Relaxed structures from a DFT study of Ta on Cu's site in Cu2O (Pn-3m)

They can include metastable forms and reference structures, such as a clean host or a free molecule. Learned potentials proposed many of the starting structures, and made any amorphous part.

A periodic cell (35 Cu, 18 O and 1 Ta atoms, charge -2), relaxed in DD-RSH-CAM:
54
Lattice="0 -4.2466 -8.4931 -8.4931 0 4.2466 -4.2466 8.4931 0" pbc="T T T"
O -3.009 0.928 -7.335
Cu -4.391 2.355 -6.738
Cu -6.327 -0.092 -6.367
Cu -4.179 -2.114 -6.269
Cu -6.328 4.137 -6.272
Cu -2.057 -0.08 -6.172
O -9.271 3.05 -5.375
O -5.343 -1.152 -5.21
O -1.038 -1.065 -4.989
O -5.457 2.992 -5.033
Cu -8.668 -0.009 -4.361
Cu -10.48 2.032 -4.261
Cu -4.287 -0.069 -4.177
Cu -2.203 2.068 -4.221
Cu -8.474 4.168 -4.2
Cu -4.414 4.216 -4.186
Cu -6.15 -2.494 -3.987
Cu -2.178 -2.119 -4.013
Cu -6.522 1.941 -4.025
O -8.168 -2.439 -3.848
O -7.639 0.857 -3.054
O -3.174 0.935 -3.121
O -7.596 5.3 -3.069
Cu -10.928 3.926 -2.367
Cu -8.671 -1.998 -2.106
Cu -4.215 2.09 -2.14
Cu -6.417 4.301 -2.062
Cu -6.456 -0.075 -2.007
Cu -8.636 2.051 -2.045
Cu -8.615 6.359 -1.982
Cu -4.742 6.366 -1.95
Cu -2.16 -0.139 -1.806
O -5.203 3.282 -1.127
O -9.687 3.193 -1.049
O -5.319 -1.006 -0.901
Ta -0.049 0.024 -0.063
Cu -6.246 2.24 -0.055
Cu -2.194 2.191 -0.131
Cu -8.54 4.201 -0.042
Cu -4.15 4.293 0.021
Cu -10.755 6.437 0.047
Cu -4.114 0.022 0.104
Cu -6.228 6.595 0.08
Cu -8.42 0.083 0.191
O -7.321 5.159 0.929
O -11.964 5.461 1.011
O -7.253 1.229 1.056
O -3.042 1.131 1.167
Cu -5.949 0.124 2.012
Cu -8.525 2.248 1.95
Cu -10.828 4.397 1.96
Cu -8.299 6.226 2.035
O -9.734 3.297 2.913
O -11.843 7.742 2.909

A periodic cell (35 Cu, 18 O and 1 Ta atoms, charge +4), relaxed in DD-RSH-CAM:
54
Lattice="0 -4.2466 -8.4931 -8.4931 0 4.2466 -4.2466 8.4931 0" pbc="T T T"
O -3.181 1.075 -7.436
Cu -2.161 -0.043 -6.409
Cu -4.222 2.171 -6.383
Cu -6.368 4.282 -6.429
Cu -4.389 -2.158 -6.345
O -5.237 3.328 -5.374
O -1.148 -1.131 -5.345
O -5.403 -1 -5.344
O -9.615 3.273 -5.239
Cu -4.311 0.07 -4.307
Cu -6.323 2.221 -4.33
Cu -6.244 -2.121 -4.152
Cu -2.172 -2.108 -4.191
Cu -8.436 -0.119 -4.236
Cu -10.611 2.133 -4.221
Cu -8.506 4.283 -4.151
Cu -4.182 4.28 -4.179
O -7.41 1.12 -3.3
O -7.456 -3.277 -3.214
O -3.217 1.094 -3.227
O -7.438 5.348 -3.092
Cu -2.232 -0.059 -2.194
Cu -6.452 -0.001 -2.204
Cu -4.213 2.181 -2.153
Cu -8.42 2.115 -2.126
Cu -10.581 4.157 -2.058
Cu -6.316 4.314 -2.075
Cu -8.575 6.357 -2.094
Cu -8.473 -2.244 -1.984
Cu -4.174 6.428 -2.007
O -5.511 -1.153 -1.118
O -5.238 3.223 -1.067
O -9.447 3.14 -0.98
O -5.191 7.743 -0.972
Cu -8.508 -0.083 -0.1
Cu -6.289 2.047 -0.108
Cu -4.432 -0.141 -0.023
Cu -10.561 2.124 0.042
Cu -4.19 4.264 -0.018
Cu -10.703 6.268 0.047
Cu -6.316 6.49 0.033
Cu -2.503 2.134 0.111
Cu -8.482 4.278 0.067
O -7.361 0.94 0.928
O -3.422 0.899 1.125
O -7.478 5.428 1.068
O -11.616 5.227 1.252
Cu -8.344 2.312 1.705
Cu -6.465 4.316 2.111
Cu -6.442 0.034 2.188
Cu -10.5 4.013 2.23
Cu -8.564 6.414 2.198
O -9.368 2.626 3.392
Ta -8.702 0.875 3.898

A periodic cell (36 Cu and 18 O atoms), relaxed in HSE06:
54
Lattice="0 -4.2466 -8.4931 -8.4931 0 4.2466 -4.2466 8.4931 0" pbc="T T T"
O -3.203 1.044 -7.436
Cu -4.284 -2.146 -6.387
Cu -2.149 -0.026 -6.376
Cu -4.259 2.116 -6.38
Cu -6.397 4.232 -6.38
O -5.349 -1.087 -5.329
O -1.093 -1.105 -5.328
O -9.577 3.181 -5.308
O -5.316 3.186 -5.322
Cu -6.393 -2.15 -4.252
Cu -8.511 -0.023 -4.255
Cu -4.285 -0.032 -4.263
Cu -6.379 2.124 -4.266
Cu -2.152 -2.151 -4.248
Cu -10.632 2.108 -4.247
Cu -2.152 2.085 -4.245
Cu -8.511 4.236 -4.239
Cu -4.255 4.228 -4.237
O -7.432 -3.22 -3.177
O -3.225 1.025 -3.194
O -7.451 1.064 -3.212
O -7.452 5.293 -3.167
Cu -8.51 -2.164 -2.128
Cu -6.413 -0.014 -2.142
Cu -2.156 -0.031 -2.134
Cu -8.512 2.106 -2.132
Cu -4.276 2.091 -2.127
Cu -10.623 4.211 -2.111
Cu -6.389 4.223 -2.115
Cu -4.264 6.339 -2.106
Cu -8.531 6.351 -2.117
O -5.37 -1.088 -1.072
O -5.329 3.155 -1.059
O -5.329 7.418 -1.067
O -9.571 3.147 -1.046
Cu -8.531 -0.037 -0.017
Cu -4.3 -0.03 -0.013
Cu -6.402 2.096 -0.005
Cu -2.151 2.075 -0.001
Cu -8.516 4.228 0.006
Cu -4.266 4.224 -0.002
Cu -10.654 6.34 0.013
Cu -6.399 6.364 -0.007
Cu -4.255 8.468 0
O -7.47 1.028 1.045
O -3.23 1.026 1.05
O -11.687 5.269 1.098
O -7.459 5.307 1.058
Cu -6.402 -0.021 2.116
Cu -8.515 2.076 2.122
Cu -6.399 4.238 2.111
Cu -8.518 6.365 2.124
Cu -10.621 4.204 2.153
O -9.56 3.128 3.205

A periodic cell (36 Cu and 18 O atoms), relaxed in DD-RSH-CAM:
54
Lattice="0 -4.2466 -8.4931 -8.4931 0 4.2466 -4.2466 8.4931 0" pbc="T T T"
O -3.202 1.053 -7.41
Cu -4.257 -2.108 -6.357
Cu -6.385 0.005 -6.356
Cu -4.271 2.117 -6.364
Cu -6.393 4.252 -6.363
Cu -2.129 0.007 -6.345
O -5.324 -1.056 -5.292
O -1.056 -1.05 -5.292
O -9.588 3.173 -5.309
O -5.33 3.191 -5.314
Cu -8.515 4.24 -4.261
Cu -4.258 4.25 -4.256
Cu -6.395 -2.122 -4.243
Cu -2.136 -2.114 -4.249
Cu -8.506 0.001 -4.238
Cu -4.257 0.01 -4.233
Cu -10.642 2.117 -4.231
Cu -6.381 2.123 -4.249
O -7.461 -3.192 -3.194
O -7.436 1.061 -3.181
O -3.185 1.077 -3.177
O -7.455 5.309 -3.205
Cu -8.504 -2.124 -2.119
Cu -4.261 -2.124 -2.134
Cu -6.372 0.001 -2.122
Cu -2.13 -0.002 -2.128
Cu -8.501 2.124 -2.124
Cu -4.253 2.138 -2.123
Cu -10.634 4.247 -2.136
Cu -6.392 4.253 -2.139
Cu -4.257 6.359 -2.139
O -5.308 -1.057 -1.063
O -9.564 3.194 -1.072
O -5.323 3.201 -1.075
O -5.326 7.409 -1.08
Cu -8.489 0.018 0.012
Cu -4.247 0.008 0
Cu -10.617 2.134 0.002
Cu -6.374 2.144 0
Cu -2.142 2.132 0.009
Cu -8.509 4.254 -0.001
Cu -4.264 4.252 0.003
Cu -10.619 6.375 -0.004
Cu -6.39 6.359 -0.007
Cu -4.263 8.476 -0.018
O -7.431 1.089 1.071
O -3.199 1.082 1.068
O -11.679 5.306 1.05
O -7.448 5.31 1.072
Cu -6.389 0.006 2.129
Cu -8.504 2.136 2.134
Cu -10.63 4.247 2.127
Cu -8.516 6.369 2.126
O -9.576 3.187 3.196

A periodic cell (35 Cu, 18 O and 1 Ta atoms, atomic moments summing to 1.7 μB), relaxed in r2SCAN:
54
Lattice="0 -4.2466 -8.4931 -8.4931 0 4.2466 -4.2466 8.4931 0" pbc="T T T"
O -3.057 0.979 -7.458
Cu -4.08 -2.133 -6.531
Cu -6.174 4.128 -6.399
Cu -2.053 -0.102 -6.315
Cu -4.143 2.004 -6.338
O -5.12 -1 -5.514
O -9.384 3.156 -5.33
O -1.06 -1.194 -5.185
O -5.343 2.921 -5.227
Cu -6.406 -1.808 -4.421
Cu -8.601 0.097 -4.383
Cu -10.468 2.077 -4.266
Cu -2.253 -2.257 -4.24
Cu -4.15 -0.075 -4.246
Cu -6.453 1.922 -4.179
Cu -4.352 4.108 -4.169
Cu -2.142 1.966 -4.057
Ta -8.008 -3.93 -3.939
Cu -9.593 4.5 -3.8
O -8.088 -2.113 -3.577
O -7.694 5.122 -3.377
O -7.561 0.947 -3.088
O -3.224 0.909 -2.992
Cu -6.557 4.214 -2.251
Cu -8.589 6.281 -2.236
Cu -6.369 -0.03 -2.061
Cu -4.314 2.108 -2.087
Cu -8.57 2.016 -1.977
Cu -4.135 6.516 -2.017
Cu -1.972 0.03 -1.948
Cu -10.938 4.015 -1.833
Cu -8.451 -2.654 -1.665
O -5.253 -1.104 -1.052
O -5.38 3.297 -1.144
O -9.579 3.06 -0.839
O -4.971 7.676 -0.828
Cu -2.174 2.179 -0.151
Cu -6.363 2.149 -0.06
Cu -4.222 4.268 -0.057
Cu -10.661 6.337 -0.053
Cu -4.137 -0.065 -0.002
Cu -8.438 4.227 -0.003
Cu -6.125 6.497 0.047
Cu -8.487 -0.078 0.083
O -7.316 5.375 0.906
O -2.99 0.979 1.012
O -11.839 5.374 1.022
O -7.351 1.039 1.052
Cu -8.479 2.188 1.985
Cu -10.736 4.314 2.021
Cu -6.241 4.294 1.952
Cu -8.368 6.365 2.069
Cu -6.25 0.014 2.165
O -9.625 3.253 2.992

A periodic cell (35 Cu, 18 O and 1 Ta atoms, charge +1, net moment 3 μB), relaxed in HSE06:
54
Lattice="0 -4.2466 -8.4931 -8.4931 0 4.2466 -4.2466 8.4931 0" pbc="T T T"
O -3.174 1.051 -7.455
Cu -4.223 -2.153 -6.413
Cu -2.142 -0.001 -6.373
Cu -4.231 2.168 -6.428
Cu -6.306 4.224 -6.425
O -5.276 -1.078 -5.369
O -1.116 -1.048 -5.274
O -9.53 3.199 -5.314
O -5.281 3.188 -5.299
Cu -6.334 -2.1 -4.281
Cu -4.264 0.007 -4.293
Cu -6.358 2.131 -4.258
Cu -10.655 2.182 -4.259
Cu -2.152 -2.125 -4.222
Cu -8.495 0.012 -4.248
Ta -12.714 4.225 -4.246
Cu -8.465 4.238 -4.242
Cu -4.229 4.249 -4.234
O -7.423 1.068 -3.206
O -3.244 1.104 -3.235
O -7.434 5.299 -3.158
O -7.369 -3.104 -3.112
Cu -2.192 0.04 -2.186
Cu -4.235 6.362 -2.155
Cu -8.522 -2.086 -2.074
Cu -6.38 0.006 -2.141
Cu -8.472 2.11 -2.129
Cu -4.273 2.143 -2.137
Cu -10.577 4.229 -2.095
Cu -6.362 4.242 -2.11
Cu -8.507 6.364 -2.126
O -5.332 -1.068 -1.088
O -9.517 3.157 -1.052
O -5.399 7.406 -1.147
O -5.311 3.184 -1.05
Cu -8.51 0.006 -0.003
Cu -4.273 -0.016 -0.021
Cu -10.618 2.128 -0.018
Cu -6.371 2.115 0
Cu -2.071 2.057 -0.003
Cu -8.478 4.226 0.017
Cu -4.227 4.229 -0.01
Cu -10.61 6.364 -0.01
Cu -6.404 6.356 0.01
O -3.182 1.014 1.036
O -7.436 1.056 1.049
O -11.642 5.301 1.064
O -7.44 5.295 1.085
Cu -10.598 4.238 2.134
Cu -6.36 4.234 2.109
Cu -8.488 6.369 2.134
Cu -6.413 0.004 2.166
Cu -8.486 2.082 2.165
O -9.546 3.183 3.2

A periodic cell (35 Cu, 18 O and 1 Ta atoms, charge +3, net moment 1 μB), relaxed in DD-RSH-CAM:
54
Lattice="0 -4.2466 -8.4931 -8.4931 0 4.2466 -4.2466 8.4931 0" pbc="T T T"
O -3.241 1.115 -7.473
Cu -4.233 -2.128 -6.396
Cu -2.186 0.03 -6.419
Cu -4.24 2.17 -6.353
Cu -6.261 4.272 -6.417
O -5.307 -1.046 -5.387
O -1.121 -0.983 -5.324
O -9.567 3.224 -5.272
O -5.268 3.233 -5.259
Ta -8.57 -3.794 -4.277
Cu -8.499 -0.373 -4.254
Cu -4.306 0.059 -4.312
Cu -10.623 2.14 -4.254
Cu -6.386 2.091 -4.319
Cu -6.163 -2.166 -4.172
Cu -2.174 -2.012 -4.239
Cu -8.475 4.279 -4.224
Cu -4.271 4.361 -4.192
O -7.49 0.95 -3.381
O -3.29 1.16 -3.236
O -7.46 5.405 -3.183
O -7.27 -3.228 -3.006
Cu -6.42 -0.012 -2.233
Cu -2.288 -0.011 -2.176
Cu -8.446 2.012 -2.232
Cu -4.276 -2.054 -2.11
Cu -4.255 2.26 -2.134
Cu -6.424 4.347 -2.12
Cu -4.274 6.501 -2.076
Cu -10.443 4.145 -2.049
Cu -8.396 -2.142 -1.883
O -5.373 -1.007 -1.08
O -5.378 3.258 -1.093
O -9.409 3.046 -1.038
O -5.336 7.596 -0.993
Cu -2.624 2.452 -0.172
Cu -4.264 4.297 -0.071
Cu -8.501 0.028 -0.03
Cu -4.3 0.004 0.014
Cu -6.388 2.134 -0.02
Cu -10.656 6.445 0.024
Cu -6.415 6.454 0.04
Cu -10.569 2.15 0.063
Cu -8.528 4.214 0.082
O -7.418 1.042 1.036
O -3.21 1.002 1.086
O -11.722 5.442 1.109
O -7.485 5.354 1.071
Cu -8.665 2.389 1.768
Cu -10.577 4.064 1.94
Cu -6.413 4.262 2.098
Cu -6.468 0.056 2.248
Cu -8.552 6.378 2.158
O -9.123 2.106 3.752

A periodic cell (35 Cu, 18 O and 1 Ta atoms, charge -1, net moment 1 μB), relaxed in DD-RSH-CAM:
54
Lattice="0 -4.2466 -8.4931 -8.4931 0 4.2466 -4.2466 8.4931 0" pbc="T T T"
O -3.139 1.061 -7.309
Cu -4.048 2.74 -6.458
Cu -4.193 -2.121 -6.327
Cu -2.063 -0.068 -6.324
Cu -6.292 -0.023 -6.34
Cu -6.432 4.165 -6.236
O -9.522 3.043 -5.351
O -5.27 -1.084 -5.262
O -0.969 -1.144 -5.29
O -5.527 3.001 -5.077
Cu -8.643 -0.093 -4.366
Cu -4.219 0.013 -4.255
Ta -8.242 -4.047 -4.191
Cu -6.066 -2.494 -4.155
Cu -2.05 -2.139 -4.214
Cu -10.578 2.059 -4.195
Cu -8.482 4.157 -4.189
Cu -4.417 4.151 -4.165
Cu -6.561 1.912 -4.083
O -8.77 -2.434 -3.718
O -3.172 1.114 -3.23
O -7.355 5.294 -3.162
O -7.616 0.794 -3.096
Cu -10.53 4.285 -2.367
Cu -4.25 6.479 -2.164
Cu -6.403 -0.148 -2.094
Cu -2.085 0.087 -2.148
Cu -8.524 2.028 -2.075
Cu -4.218 2.155 -2.129
Cu -6.296 4.271 -2.082
Cu -8.451 6.348 -2.117
Cu -8.3 -2.641 -1.771
O -9.474 3.221 -1.067
O -5.208 -1.05 -1.023
O -5.228 3.228 -1.019
O -5.211 7.582 -1.015
Cu -2.305 2.234 -0.149
Cu -10.602 6.373 -0.067
Cu -8.434 -0.031 -0.017
Cu -6.288 2.124 -0.005
Cu -10.591 2.176 -0.048
Cu -8.376 4.248 -0.027
Cu -4.196 0.015 0.061
Cu -4.167 4.269 0.079
Cu -6.184 6.45 0.115
O -11.816 5.401 0.913
O -7.35 1.043 1.03
O -7.288 5.29 1.033
O -3.14 1.062 1.11
Cu -10.741 4.354 1.925
Cu -8.5 2.183 1.955
Cu -8.431 6.275 2.082
Cu -6.348 0.02 2.225
O -9.702 3.255 2.879

A periodic cell (35 Cu, 18 O and 1 Ta atoms, charge -2), relaxed in DD-RSH-CAM:
54
Lattice="0 -4.2466 -8.4931 -8.4931 0 4.2466 -4.2466 8.4931 0" pbc="T T T"
O -3.006 0.946 -7.347
Cu -4.4 2.35 -6.733
Cu -4.179 -2.112 -6.278
Cu -6.32 4.138 -6.286
Cu -2.06 -0.076 -6.192
O -9.24 3.067 -5.374
O -5.341 -1.15 -5.218
O -1.045 -1.072 -5.014
O -5.462 2.994 -5.03
Cu -8.664 -0.014 -4.362
Cu -10.457 2.047 -4.263
Cu -4.291 -0.066 -4.18
Cu -2.208 2.064 -4.22
Cu -8.449 4.181 -4.198
Cu -4.417 4.215 -4.183
Cu -6.137 -2.486 -3.978
Cu -2.179 -2.117 -4.024
Cu -6.522 1.941 -4.02
O -8.148 -2.448 -3.866
O -7.638 0.851 -3.054
O -3.187 0.941 -3.12
O -7.587 5.311 -3.059
Cu -10.95 3.932 -2.34
Cu -8.668 -2.011 -2.124
Cu -4.227 2.092 -2.133
Cu -6.458 -0.079 -2.004
Cu -8.635 2.046 -2.045
Cu -6.416 4.304 -2.047
Cu -8.613 6.364 -1.975
Cu -4.752 6.385 -1.964
Cu -2.148 -0.119 -1.812
O -5.214 3.275 -1.108
O -9.689 3.186 -1.048
O -5.322 -1.008 -0.895
Ta -0.045 0.027 -0.064
Cu -2.195 2.198 -0.134
Cu -6.26 2.227 -0.041
Cu -8.542 4.193 -0.041
Cu -4.151 4.297 0.021
Cu -10.761 6.435 0.048
Cu -4.116 0.024 0.102
Cu -6.23 6.603 0.077
Cu -8.437 0.072 0.184
O -7.322 5.157 0.921
O -11.97 5.462 1.013
O -7.269 1.206 1.064
O -3.042 1.135 1.157
Cu -5.953 0.116 2.015
Cu -8.536 2.234 1.954
Cu -10.832 4.401 1.964
Cu -8.286 6.229 2.033
Cu -6.329 4.152 2.119
O -9.736 3.3 2.911
O -11.818 7.7 2.949

A periodic cell (35 Cu, 18 O and 1 Ta atoms, atomic moments summing to 1.7 μB), relaxed in r2SCAN:
54
Lattice="0 -4.2466 -8.4931 -8.4931 0 4.2466 -4.2466 8.4931 0" pbc="T T T"
O -3.069 0.993 -7.445
Cu -4.096 -2.102 -6.495
Cu -6.181 4.155 -6.401
Cu -2.05 -0.093 -6.314
Cu -4.171 2.015 -6.333
O -5.14 -0.972 -5.491
O -9.383 3.14 -5.331
O -1.058 -1.184 -5.181
O -5.361 2.944 -5.22
Cu -6.413 -1.827 -4.429
Cu -8.609 0.067 -4.376
Cu -10.462 2.062 -4.264
Cu -2.245 -2.249 -4.233
Cu -4.159 -0.052 -4.233
Cu -6.466 1.926 -4.178
Cu -4.351 4.109 -4.157
Cu -2.13 1.986 -4.075
Ta -8.013 -3.964 -3.922
Cu -9.587 4.477 -3.804
O -8.096 -2.153 -3.577
O -7.683 5.118 -3.385
O -7.555 0.925 -3.093
O -3.209 0.936 -3.003
Cu -4.331 -2.211 -2.258
Cu -6.556 4.205 -2.254
Cu -6.356 -0.04 -2.069
Cu -4.311 2.111 -2.084
Cu -1.979 0.024 -1.963
Cu -8.553 2.006 -1.985
Cu -4.135 6.51 -2.027
Cu -10.937 4.014 -1.835
Cu -8.447 -2.65 -1.653
O -5.235 -1.111 -1.061
O -5.378 3.299 -1.14
O -9.56 3.065 -0.862
O -4.972 7.674 -0.845
Cu -2.203 2.169 -0.153
Cu -6.358 2.149 -0.054
Cu -4.22 4.274 -0.055
Cu -10.648 6.343 -0.057
Cu -4.144 -0.058 -0.002
Cu -8.427 4.223 -0.005
Cu -8.467 -0.073 0.064
Cu -6.119 6.503 0.054
O -7.314 5.379 0.901
O -3.026 1 1.032
O -11.823 5.377 1.014
O -7.341 1.032 1.057
Cu -8.48 2.175 1.985
Cu -10.729 4.309 2.016
Cu -6.25 4.306 1.958
Cu -8.367 6.357 2.064
Cu -6.244 0.011 2.176
O -9.638 3.231 2.988

A periodic cell (35 Cu, 18 O and 1 Ta atoms, charge -1, atomic moments summing to 0.8 μB), relaxed in r2SCAN:
54
Lattice="0 -4.2466 -8.4931 -8.4931 0 4.2466 -4.2466 8.4931 0" pbc="T T T"
Cu -4.435 2.203 -7.309
O -2.997 0.797 -7.196
Cu -6.301 4.098 -6.338
Cu -4.277 -2.123 -6.21
Cu -1.894 -0.14 -6.108
O -5.108 2.952 -5.48
O -5.392 -0.967 -5.27
O -9.639 3.138 -5.291
O -0.849 -1.14 -4.983
Cu -6.522 -2.066 -4.301
Cu -6.237 2.037 -4.34
Cu -4.26 4.108 -4.301
Cu -4.24 -0.029 -4.178
Cu -8.521 0.055 -4.211
Cu -8.605 4.217 -4.222
Cu -2.134 -2.136 -4.122
Cu -10.568 1.974 -4.124
O -7.699 -3.193 -3.382
O -3.058 0.998 -3.225
O -7.383 1.123 -3.191
O -7.587 5.331 -3.161
O -3.437 5.239 -3.094
Cu -4.155 2.141 -2.27
Cu -10.861 4.168 -2.318
Cu -8.513 2.185 -2.153
Cu -6.372 4.363 -2.152
Cu -8.497 -2.163 -2.034
Cu -4.315 -2.075 -1.995
Cu -6.461 -0.004 -2.043
Cu -2.549 -0.01 -1.671
Cu -4.351 5.97 -1.412
O -9.669 3.283 -1.188
O -5.135 3.314 -1.24
O -5.493 -1.097 -0.913
Ta -0.333 -0.084 -0.376
Cu -6.202 2.354 -0.117
Cu -8.631 4.339 -0.064
Cu -6.517 6.681 -0.119
Cu -8.336 0.237 0.048
Cu -2.203 2.032 0.009
Cu -10.526 2.119 -0.028
Cu -4.069 4.049 0.138
Cu -10.833 6.275 0.079
Cu -4.305 -0.092 0.188
O -7.248 1.426 1.026
O -7.499 5.352 0.982
O -3.194 1.03 1.274
Cu -6.171 0.219 2.075
Cu -8.469 2.383 2.058
Cu -10.725 4.245 2.131
Cu -6.429 4.308 2.073
Cu -8.559 6.363 2.108
O -8.186 -0.63 2.271
O -9.632 3.229 3.241
